Relaxed structures: BaLu2O4

In BaLu2O4, every Lu atom was replaced by Dy or Bi. Each began in the structure of BaLu2O4, and the atoms and the lattice relaxed within its symmetry.

BaLu2O4 (Fd-3m), relaxed in PBEsol (VASP):
{"group": "Fd-3m", "origin": 2, "cell": {"a": 9.743}, "sites": [["Ba", "8a", 0.125, 0.125, 0.125], ["Lu", "16d", 0, 0, 0.5], ["O", "32e", 0.0209, 0.0209, 0.7291]]}

BaBi2O4 (Fd-3m), unstable to distortion according to a learned potential, relaxed in PBEsol (VASP):
{"group": "Fd-3m", "origin": 2, "cell": {"a": 10.261}, "sites": [["Ba", "8a", 0.125, 0.125, 0.125], ["Bi", "16d", 0, 0, 0.5], ["O", "32e", 0.0157, 0.0157, 0.7343]]}

BaBi2O4 (Fd-3m), held on the lattice of BaLu2O4, relaxed in r2SCAN (VASP):
{"group": "Fd-3m", "origin": 2, "cell": {"a": 9.807}, "sites": [["Ba", "8a", 0.125, 0.125, 0.125], ["Bi", "16d", 0, 0, 0.5], ["O", "32e", 0.0145, 0.0145, 0.7355]]}

BaBi2O4 (Fd-3m), held on the lattice of BaLu2O4, relaxed in PBEsol (VASP):
{"group": "Fd-3m", "origin": 2, "cell": {"a": 9.743}, "sites": [["Ba", "8a", 0.125, 0.125, 0.125], ["Bi", "16d", 0, 0, 0.5], ["O", "32e", 0.0138, 0.0138, 0.7362]]}
